Relaxed structures: RuIr2Co2

Films of RuIr2Co2 with (10-10) faces were cut to different thicknesses. Each has the bulk's composition, and bare surfaces. Indices refer to the conventional cell of the ordered crystal (P-3m1). The in-plane lattice was held at the bulk's, and all atoms relaxed.

RuIr2Co2 (P-3m1), spin-polarized, relaxed in PBEsol (VASP):
{"group": "P-3m1", "cell": {"a": 2.647, "c": 10.434}, "sites": [["Co", "2d", "1/3", "2/3", 0.411], ["Ir", "2d", "1/3", "2/3", 0.7896], ["Ru", "1a", 0, 0, 0]]}

The (10-10) surface of RuIr2Co2 (P-3m1), 4.6 Å film, spin-polarized, relaxed in PBEsol (VASP):
10
Lattice="2.6475 0 0 0 10.4339 0 0 0 16.8242" pbc="T T F"
Ir 0 8.246 6.689
Co 0 4.305 6.758
Ru 1.324 10.363 7.333
Ir 0 2.149 7.87
Co 0 6.169 8.078
Co 1.324 4.265 8.746
Ir 1.324 8.285 8.954
Ru 0 0.07 9.491
Ir 1.324 2.188 10.135
Co 1.324 6.129 10.067

The (10-10) surface of RuIr2Co2 (P-3m1), 6.9 Å film, spin-polarized, relaxed in PBEsol (VASP):
15
Lattice="2.6475 0 0 0 10.4339 0 0 0 19.1188" pbc="T T F"
Ir 0 8.277 6.631
Co 0 4.317 6.82
Ru 1.324 10.391 7.324
Ir 0 2.149 7.941
Co 0 6.17 8.139
Co 1.324 4.279 8.827
Ir 1.324 8.233 8.872
Ru 0 0 9.559
Ir 1.324 2.201 10.246
Co 1.324 6.155 10.291
Co 0 4.264 10.98
Ir 0 8.285 11.178
Ru 1.324 0.043 11.795
Co 0 6.117 12.299
Ir 0 2.156 12.488

The (10-10) surface of RuIr2Co2 (P-3m1), 9.2 Å film, spin-polarized, relaxed in PBEsol (VASP):
20
Lattice="2.6475 0 0 0 10.4339 0 0 0 21.4133" pbc="T T F"
Ir 0 8.259 6.601
Co 0 4.321 6.865
Ru 1.324 10.372 7.302
Ir 0 2.139 7.935
Co 0 6.157 8.203
Ir 1.324 8.224 8.839
Co 1.324 4.262 8.87
Ru 0 0.019 9.55
Ir 1.324 2.175 10.281
Co 1.324 6.155 10.359
Co 0 4.279 11.055
Ir 0 8.259 11.133
Ru 1.324 10.415 11.863
Co 0 6.172 12.544
Ir 0 2.21 12.575
Co 1.324 4.277 13.21
Ir 1.324 8.295 13.479
Ru 0 0.062 14.111
Co 1.324 6.113 14.548
Ir 1.324 2.175 14.813
